Relaxed structures: Rb2Cu2HfTe4

The amount of As in Rb2Cu2HfTe4 was varied, by putting it in place of one Te atom (3-fold site) in cells of 54, 27 and 18 atoms. In each cell the atoms and the lattice relaxed.

Rb2Cu2HfTe4 (C2/m), relaxed in HISS:
{"group": "C2/m", "cell": {"a": 15.745, "b": 4.258, "c": 8.547, "beta": 109.09}, "sites": [["Cu", "4i", 0.1904, 0.5, 0.9904], ["Hf", "2a", 0, 0, 0], ["Rb", "4i", 0.1366, 0, 0.5646], ["Te", "4i", 0.0204, 0.5, 0.7807], ["Te", "4i", 0.1918, 0, 0.1751]]}

Rb2Cu2HfTe4 (C2/m), relaxed in HSE06:
{"group": "C2/m", "cell": {"a": 15.738, "b": 4.26, "c": 8.573, "beta": 108.94}, "sites": [["Cu", "4i", 0.1893, 0.5, 0.9895], ["Hf", "2a", 0, 0, 0], ["Rb", "4i", 0.1366, 0, 0.5658], ["Te", "4i", 0.02, 0.5, 0.7803], ["Te", "4i", 0.192, 0, 0.1752]]}

As substituting for Te (3-fold site) in Rb2Cu2HfTe4 (C2/m), 4.17% As, relaxed in r2SCAN:
54
Lattice="5.0698 6.2942 8.1065 -5.0698 6.2942 -8.1065 -10.6252 6.2942 8.1229" pbc="T T T"
Rb -4.526 6.293 -3.524
Te -6.896 8.337 -1.728
Te -2.5 4.196 -1.414
Te -2.515 8.403 -1.435
Te -10.397 10.49 -1.399
Cu -4.785 8.423 -0.066
Hf -7.774 10.49 -0.069
Cu -4.766 4.196 -0.049
Cu -3.097 6.306 0.041
Cu -12.655 10.49 -0.039
Hf -15.667 12.592 0.035
Cu -3.047 10.49 0.067
Cu -10.897 12.599 0.098
Te -5.342 6.302 1.41
Te -5.291 10.49 1.461
Te -13.158 12.592 1.475
Te -0.97 2.112 1.753
Te -0.97 6.281 1.753
Te -8.813 8.401 1.773
Te -0.968 10.49 1.777
Te -8.813 12.58 1.773
Rb -11.096 14.737 3.521
Rb -3.344 4.196 3.578
Rb -3.327 8.367 3.59
Rb -11.171 10.49 3.565
Rb -3.327 12.614 3.59
Rb -7.304 6.254 4.491
Rb -7.321 10.49 4.516
Rb -7.304 14.727 4.491
Rb 0.52 4.196 4.562
Rb 0.543 8.394 4.582
Te -9.682 8.377 6.315
Te -9.682 12.604 6.315
Te -1.826 6.35 6.378
Te -1.826 10.49 6.354
Te -9.644 16.785 6.358
Te 2.555 6.284 6.671
Te -5.383 8.387 6.669
Te -5.383 12.593 6.669
Cu 0.285 6.264 8.041
Cu -7.663 8.362 8.015
Cu -7.663 12.619 8.015
Cu 1.973 8.381 8.147
Hf -10.527 10.49 8.13
Hf -10.598 14.683 8.141
Hf -2.968 8.58 8.244
Hf -2.968 12.401 8.244
Cu -5.827 14.677 8.205
Cu -5.483 10.49 8.256
Te -0.272 8.384 9.517
Te -8 10.49 9.512
Te -8.088 14.683 9.582
As -3.677 10.49 9.868
Rb -6.026 12.538 11.627

As substituting for Te (3-fold site) in Rb2Cu2HfTe4 (C2/m), 4.17% As, relaxed in PBEsol:
54
Lattice="4.9937 6.1868 8.0473 -4.9937 6.1868 -8.0473 -10.3985 6.1868 8.0216" pbc="T T T"
Rb -4.441 6.18 -3.506
Te -6.779 8.168 -1.75
Te -2.474 8.263 -1.453
Te -2.457 4.125 -1.422
Te -10.196 10.311 -1.417
Cu -4.721 4.125 -0.092
Cu -4.729 8.295 -0.107
Cu -12.454 10.311 -0.09
Hf -7.6 10.311 -0.09
Hf -15.37 12.379 -0.01
Cu -2.983 6.205 0.061
Cu -2.924 10.311 0.084
Cu -10.645 12.394 0.088
Te -5.235 6.202 1.39
Te -12.893 12.379 1.44
Te -5.173 10.311 1.453
Te -0.946 2.08 1.763
Te -0.946 6.169 1.763
Te -8.622 8.268 1.758
Te -0.934 10.311 1.791
Te -8.622 12.354 1.758
Rb -3.282 4.125 3.523
Rb -3.25 8.223 3.537
Rb -10.948 10.311 3.497
Rb -3.25 12.399 3.537
Rb -10.867 14.482 3.455
Rb -7.148 6.146 4.443
Rb -7.148 14.476 4.443
Rb 0.509 4.125 4.528
Rb 0.552 8.255 4.542
Rb -7.174 10.311 4.465
Te -9.494 8.232 6.194
Te -9.494 12.391 6.194
Te -9.446 16.498 6.247
Te -1.786 6.268 6.297
Te -1.778 10.311 6.269
Te 2.52 6.173 6.595
Te -5.269 8.249 6.584
Te -5.269 12.373 6.584
Cu 0.265 6.141 7.94
Cu -7.548 8.223 7.905
Cu -7.548 12.4 7.905
Hf -10.3 10.311 8.019
Hf -10.376 14.431 8.037
Cu 2.011 8.23 8.108
Cu -5.651 14.416 8.136
Hf -2.892 8.428 8.167
Cu -5.36 10.311 8.192
Hf -2.892 12.195 8.167
Te -0.242 8.234 9.437
Te -7.807 10.311 9.422
Te -7.899 14.431 9.487
As -3.576 10.311 9.817
Rb -5.873 12.327 11.503

As substituting for Te (3-fold site) in Rb2Cu2HfTe4 (C2/m), 8.33% As, relaxed in r2SCAN:
27
Lattice="-2.7672 -4.1634 8.1211 5.072 2.0812 8.1199 -7.8384 6.2436 0.0005" pbc="T T T"
Te -0.974 2.061 1.747
Rb -3.238 4.169 3.547
Rb -3.333 0.006 3.574
Rb 0.546 0.023 4.516
Te -1.821 -2.013 6.362
Te -1.796 2.083 6.366
Te -1.823 6.174 6.367
Te -5.34 4.151 6.645
Te -5.345 0.006 6.664
Te 2.565 2.085 6.704
Cu -7.59 0.024 8.03
Cu -7.581 4.131 8.02
Hf -10.459 2.084 8.057
Cu 0.319 2.079 8.077
Cu 1.987 -0.022 8.167
Cu 1.976 4.178 8.178
Hf -2.941 0.189 8.258
Cu -5.523 2.086 8.282
Hf -2.951 3.977 8.258
Te -0.258 -0.015 9.539
Te -0.269 4.171 9.545
Te -7.974 2.081 9.562
As -3.684 2.081 9.879
Te -3.743 6.268 9.867
Rb -6.007 4.148 11.682
Rb -2.231 -0.003 12.624
Rb -2.289 4.14 12.623

As substituting for Te (3-fold site) in Rb2Cu2HfTe4 (C2/m), 8.33% As, relaxed in PBEsol:
27
Lattice="-2.6962 -4.0986 8.0389 4.9894 2.0491 8.0541 -7.6853 6.1473 -0.0155" pbc="T T T"
Te -0.938 2.016 1.748
Rb -3.272 0.013 3.512
Rb -3.164 4.09 3.493
Rb 0.554 0.032 4.489
Te -1.788 -1.954 6.275
Te -1.752 2.053 6.282
Te -1.791 6.051 6.281
Te -5.223 4.078 6.549
Te -5.228 0.013 6.57
Te 2.538 2.052 6.646
Cu -7.464 0.041 7.915
Cu -7.455 4.049 7.904
Cu 0.287 2.047 7.972
Hf -10.215 2.052 7.953
Cu 2.012 -0.041 8.119
Cu 1.997 4.129 8.131
Hf -2.871 0.181 8.18
Cu -5.384 2.054 8.205
Hf -2.885 3.925 8.181
Te -0.232 -0.023 9.455
Te -7.786 2.05 9.479
Te -0.248 4.114 9.461
As -3.589 2.049 9.828
Te -3.639 6.186 9.79
Rb -5.868 4.095 11.557
Rb -2.149 -0.014 12.509
Rb -2.23 4.078 12.507

As substituting for Te (3-fold site) in Rb2Cu2HfTe4 (C2/m), 12.5% As, relaxed in r2SCAN:
18
Lattice="-7.7739 2.0753 -0.0213 -0.0046 8.2842 0.0014 2.7227 -4.145 -8.134" pbc="T T T"
Cu -0.293 2.054 -8.059
Hf 2.629 -3.982 -8.037
Cu -0.016 -2.079 -7.985
Hf 2.573 -0.155 -8.037
Te -2.474 -2.065 -6.744
Te -2.546 2.07 -6.699
As 1.842 -2.077 -6.419
Te 1.75 2.074 -6.346
Rb -0.483 -0.067 -4.574
Rb -0.505 4.21 -4.579
Rb -4.537 6.277 -3.671
Rb -4.546 2.014 -3.638
Te -6.831 4.161 -1.839
Te -6.868 8.283 -1.709
Te -2.577 4.141 -1.483
Te -2.537 8.271 -1.463
Cu -4.818 4.163 -0.115
Cu -4.766 8.277 -0.1

As substituting for Te (3-fold site) in Rb2Cu2HfTe4 (C2/m), 12.5% As, relaxed in PBEsol:
18
Lattice="-7.6174 2.0462 -0.0405 -0.008 8.1551 0.0021 2.6488 -4.0822 -8.0577" pbc="T T T"
Hf 2.563 -3.922 -7.959
Hf 2.5 -0.153 -7.959
Cu -0.262 2.017 -7.969
Cu -0.009 -2.062 -7.91
Te -2.433 -2.028 -6.687
Te -2.512 2.045 -6.634
As 1.798 -2.047 -6.311
Te 1.715 2.042 -6.261
Rb -0.487 -0.064 -4.554
Rb -0.515 4.147 -4.553
Rb -4.46 1.982 -3.606
Rb -4.45 6.179 -3.641
Te -6.721 4.104 -1.88
Te -6.747 8.155 -1.72
Te -2.539 4.07 -1.483
Te -2.481 8.136 -1.478
Cu -4.791 4.111 -0.153
Cu -4.687 8.153 -0.126

As substituting for Te (3-fold site) in Rb2Cu2HfTe4 (C2/m), 12.5% As, relaxed in HISS:
18
Lattice="-7.7954 2.0751 -0.0317 -0.0039 8.2859 0.0014 2.7191 -4.1456 -8.1235" pbc="T T T"
Hf 2.63 -3.99 -8.023
Cu -0.046 -2.071 -7.976
Hf 2.591 -0.156 -8.027
Cu -0.288 2.06 -8.038
Te -2.516 -2.064 -6.735
Te -2.573 2.064 -6.708
As 1.852 -2.076 -6.415
Te 1.768 2.071 -6.331
Rb -0.505 -0.064 -4.578
Rb -0.526 4.204 -4.587
Rb -4.545 6.277 -3.656
Rb -4.543 2.018 -3.629
Te -6.869 4.154 -1.849
Te -6.917 8.287 -1.721
Te -2.559 4.148 -1.481
Te -2.535 8.277 -1.457
Cu -4.824 4.149 -0.141
Cu -4.801 8.288 -0.124

As substituting for Te (3-fold site) in Rb2Cu2HfTe4 (C2/m), 12.5% As, relaxed in HSE06:
18
Lattice="-7.7906 2.0804 -0.0365 -0.0052 8.3022 0.0022 2.7128 -4.155 -8.1513" pbc="T T T"
Hf 2.626 -3.994 -8.052
Hf 2.577 -0.154 -8.053
Cu -0.277 2.059 -8.058
Cu -0.029 -2.08 -8.003
Te -2.515 -2.07 -6.765
Te -2.578 2.068 -6.731
As 1.856 -2.081 -6.428
Te 1.771 2.077 -6.35
Rb -0.507 -0.063 -4.609
Rb -0.53 4.212 -4.616
Rb -4.543 6.289 -3.663
Rb -4.543 2.023 -3.632
Te -6.875 4.168 -1.867
Te -6.919 8.303 -1.732
Te -2.564 4.154 -1.486
Te -2.532 8.29 -1.464
Cu -4.849 4.161 -0.148
Cu -4.809 8.301 -0.13
